Relaxed structures: CaHfCd6

A uniaxial stress strained CaHfCd6 along [100]. Positive strain is tensile. Indices refer to the conventional cell of the ordered crystal (P4/mmm). On the cubic axes of the simpler crystal in which Ca and Hf aren't told apart, [100] is of the type <110>. The atoms and the rest of the lattice relaxed, so that the only stress is the imposed one.

CaHfCd6 (P4/mmm), -1.6% uniaxial strain along [100], relaxed in PBEsol (VASP):
{"group": "Pmmm", "cell": {"a": 4.542, "b": 6.102, "c": 6.213}, "sites": [["Ca", "1h", 0.5, 0.5, 0.5], ["Cd", "1d", 0.5, 0, 0.5], ["Cd", "1f", 0.5, 0.5, 0], ["Cd", "4u", 0, 0.241, 0.239], ["Hf", "1b", 0.5, 0, 0]]}

CaHfCd6 (P4/mmm), -0.8% uniaxial strain along [100], relaxed in PBEsol (VASP):
{"group": "Pmmm", "cell": {"a": 4.527, "b": 6.152, "c": 6.208}, "sites": [["Ca", "1h", 0.5, 0.5, 0.5], ["Cd", "1d", 0.5, 0, 0.5], ["Cd", "1f", 0.5, 0.5, 0], ["Cd", "4u", 0, 0.2402, 0.2392], ["Hf", "1b", 0.5, 0, 0]]}

CaHfCd6 (P4/mmm), +0.8% uniaxial strain along [100], relaxed in PBEsol (VASP):
{"group": "Pmmm", "cell": {"a": 4.5, "b": 6.196, "c": 6.251}, "sites": [["Ca", "1h", 0.5, 0.5, 0.5], ["Cd", "1d", 0.5, 0, 0.5], ["Cd", "1f", 0.5, 0.5, 0], ["Cd", "4u", 0, 0.2395, 0.2385], ["Hf", "1b", 0.5, 0, 0]]}

CaHfCd6 (P4/mmm), +1.6% uniaxial strain along [100], relaxed in PBEsol (VASP):
{"group": "Pmmm", "cell": {"a": 4.483, "b": 6.195, "c": 6.301}, "sites": [["Ca", "1h", 0.5, 0.5, 0.5], ["Cd", "1d", 0.5, 0, 0.5], ["Cd", "1f", 0.5, 0.5, 0], ["Cd", "4u", 0, 0.2397, 0.2375], ["Hf", "1b", 0.5, 0, 0]]}

CaHfCd6 (P4/mmm), +1.6% uniaxial strain along [100], other dimensions held, relaxed in PBEsol (VASP):
{"group": "Pmmm", "cell": {"a": 4.514, "b": 6.201, "c": 6.301}, "sites": [["Ca", "1h", 0.5, 0.5, 0.5], ["Cd", "1d", 0.5, 0, 0.5], ["Cd", "1f", 0.5, 0.5, 0], ["Cd", "4u", 0, 0.2395, 0.2374], ["Hf", "1b", 0.5, 0, 0]]}
